Crystal record: ZrTiBr8 (P2)

ZrTiBr8 was built from ZrBr4 (P2/c) by replacing 50% of the Zr by Hf in an ordered pattern, then replacing Hf by Ti.

VASP relaxed the cell in HSE06+D3, with PBE PAW potentials (Ti_sv, Br, Zr_sv), a 450 eV cutoff, Gaussian smearing of 0.02 eV, 25% exact exchange screened at 0.2 1/Å, and energies, forces and stresses corrected to twice the k-points along each axis by r2SCAN's change. A copy was also relaxed with r2SCAN+D3(BJ) (our DFT code) and the machine-learned potential MACE-MPA-0+D3(BJ).

Computing times, on virtual CPUs of a shared AMD EPYC server
Method | k-points | One run
HSE06+D3 (VASP) | 2×2×2 | not given
r2SCAN+D3(BJ) (our DFT code) | 4×4×4 | 87 s on 1 CPU
r2SCAN-L (VASP) | 4×4×4 | not given
r2SCAN+D3(BJ)-ATM (our DFT code) | 4×4×4 | 66 s on 1 CPU
B3LYP+SOC (our DFT code) | 3×2×3 | 4.8 min on 4 CPUs
HSE06+BSE (VASP) | 4×4×4 | not given
MACE-MPA-0+D3(BJ) | n/a | under 1 s on 1 CPU
One run is the wall time to compute the 10-atom cell from scratch, at fixed geometry with those k-points, plus any analysis of its bands, orbitals and charges, which differs between methods. Semilocal runs correct the energies, forces and stresses of HSE06+D3 (VASP) for a coarse k-mesh, and a single run's time leaves them out. The time of a method with +BSE in its name includes its semilocal bands and screening, but not the run whose gap it borrows.

The formation energy's elemental references include the Br2 molecule. HSE06+D3 (VASP): In tests on layered crystals, this functional mostly had a layer's own lattice within 1%, but put the layers 2 to 3% too far apart. The HSE06+D3 k-mesh is coarse, which can put its gap about 0.1 eV off.

{"space_group": "P2 (No. 3)", "abc_angstrom": [6.472, 7.935, 6.749], "angles": [90, 107.6, 90], "sites": [["Br", "2e", 0.7514, 0.8891, 0.2206], ["Br", "2e", 0.2362, 0.1006, 0.2238], ["Br", "2e", 0.2155, 0.653, 0.2366], ["Br", "2e", 0.7195, 0.358, 0.2589], ["Ti", "1a", 0, 0.8423, 0], ["Zr", "1c", 0.5, 0.1563, 0]]}

At 0 K, HSE06+D3 finds no imaginary vibration at the zone centre.

Property | Method and value
Band gap (eV) | HSE06+D3 gives 3.10, r2SCAN+D3(BJ) gives 2.08
Formation energy (eV/atom) | r2SCAN+D3(BJ) gives −1.686, MACE-MPA-0+D3(BJ) gives −1.585
Volume per atom (Å³) | HSE06+D3 gives 33.04, r2SCAN+D3(BJ) gives 31.14, MACE-MPA-0+D3(BJ) gives 30.79
Bulk modulus (GPa) | MACE-MPA-0+D3(BJ) gives 13

In HSE06+D3 the gap is indirect; the valence edge is mainly Br p; the conduction edge is mainly Ti d. Excitons were added by the Bethe-Salpeter equation (HSE06+BSE, in VASP), on r2SCAN bands moved rigidly to the gap of HSE06+D3. In tests, such excitons' binding energies lay 10 to 90% above those of published calculations. The ions are held still. In a polar crystal their screening weakens the real binding, at times severalfold if it is well under 1 eV. HSE06's gap is often 1 to 3 eV too narrow in a wide-gap crystal, and about 1 eV in a thin film, which puts the excitons too low by as much, and an index up to 15% too high. In HSE06+BSE, the lowest direct exciton's binding energy is 1.70 eV and the lowest bright exciton's energy is 2.16 eV. The binding energy counts from the smallest direct gap, and that exciton is dark or weak.